Orthorhombic NaMnPO4 from first principles

The starting structure is Materials Project mp-775855.

Method
VASP relaxed the atoms and the lattice in PBE+U, with PBE PAW potentials (O, Na_pv, P, Mn_pv), a 520 eV cutoff, Gaussian smearing of 0.05 eV, U = 3.9 eV on Mn d and 2×4×5 k-points along the computed cell's own vectors. r2SCAN was run once at that geometry, with no U, from the same starting spins. The spins are collinear and spin–orbit coupling is left out, so no moment has an orbital part. An atom's moment is the part within a sphere round it, so the atoms' moments needn't add up to the cell's. In a test, such moments on V to Ni lay typically 0.2 to 0.4 μB from measured ordered moments. In a test, a search of spin orders like the one below ended with antiparallel spins for three in four known antiferromagnets, and with parallel ones for seven in eight ferromagnets.

Computing times, on virtual CPUs of a shared server
Method | k-points | Work | Runs | Total CPU time
PBE+U (VASP) | 2×4×5 | 1 cell of 28 atoms, relaxed | 6 | 3.4 h
r2SCAN (VASP) | 2×4×5 | 1 cell of 28 atoms, fixed geometry | 1 | 61 min
A total includes any relaxation, mostly from another method's geometry, and further runs for band edges, spin states, other properties or references, whose cells and meshes can differ.

The PBE+U formation energy is against the pure elements, each relaxed by the same method but with no U on Mn. It includes the fitted corrections of Wang et al. (2021) that the Materials Project uses: −0.687 eV for each O and −1.668 eV for each Mn. In a test on known compounds, such values lay typically 0.05 eV per atom from measured enthalpies, and over 0.18 in one case of ten. It doesn't show whether the crystal is stable against other compounds.

Results
Net spin moment of the 28-atom cell: PBE+U gives 0.00 μB, r2SCAN gives 0.00 μB
Formation energy: PBE+U gives −2.585 eV/atom
Volume: PBE+U gives 12.35 Å³ per atom

In PBE+U the state given has antiparallel spins that cancel, and a gap at the computed k-points. Its spins started with sizes of 5 μB on Mn. The crystal was first relaxed from a start with parallel spins, and two other patterns of signs were then tried at that geometry. The lower lay 10 meV per atom of Mn below the first state, so it was relaxed in its turn and is the one given. The first had parallel spins, with a net moment of 20.00 μB for this cell. So small a difference leaves the true order open. The relaxation kept the symmetry of the atoms and their starting spins. Any distortions of under 0.02 Å were then averaged out.

Structure
The crystal is orthorhombic (Pnma). Its 28-atom cell in JSON:
{"lattice_angstrom": [[10.672, 0.0, 0.0], [0.0, 6.4155, 0.0], [0.0, 0.0, 5.0493]], "species": ["O", "O", "O", "O", "O", "O", "O", "O", "O", "O", "O", "O", "O", "O", "O", "O", "Na", "Na", "Na", "Na", "P", "P", "P", "P", "Mn", "Mn", "Mn", "Mn"], "fractional": [[0.6749, 0.5575, 0.3108], [0.1749, 0.5575, 0.1892], [0.9684, 0.75, 0.1606], [0.4684, 0.75, 0.3394], [0.6133, 0.75, 0.7439], [0.1133, 0.75, 0.7561], [0.6749, 0.9425, 0.3108], [0.1749, 0.9425, 0.1892], [0.3251, 0.0575, 0.6892], [0.8251, 0.0575, 0.8108], [0.5316, 0.25, 0.6606], [0.8867, 0.25, 0.2439], [0.0316, 0.25, 0.8394], [0.3867, 0.25, 0.2561], [0.8251, 0.4425, 0.8108], [0.3251, 0.4425, 0.6892], [0.5, 0.5, 0.0], [0.0, 0.5, 0.5], [0.5, 0.0, 0.0], [0.0, 0.0, 0.5], [0.6066, 0.75, 0.4385], [0.1066, 0.75, 0.0615], [0.8934, 0.25, 0.9385], [0.3934, 0.25, 0.5615], [0.7841, 0.75, 0.9937], [0.2841, 0.75, 0.5063], [0.7159, 0.25, 0.4937], [0.2159, 0.25, 0.0063]]}

Spin moments in μB, in the same order of atoms:
PBE+U: 0.00 0.00 0.02 0.02 0.01 0.01 0.00 0.00 0.00 0.00 −0.02 −0.01 −0.02 −0.01 0.00 0.00 0.00 0.00 0.00 0.00 0.00 0.00 0.00 0.00 4.65 4.65 −4.65 −4.65
r2SCAN: 0.00 0.00 0.02 0.02 0.02 0.02 0.00 0.00 0.00 0.00 −0.02 −0.02 −0.02 −0.02 0.00 0.00 0.00 0.00 0.00 0.00 0.00 0.00 0.00 0.00 4.58 4.58 −4.58 −4.58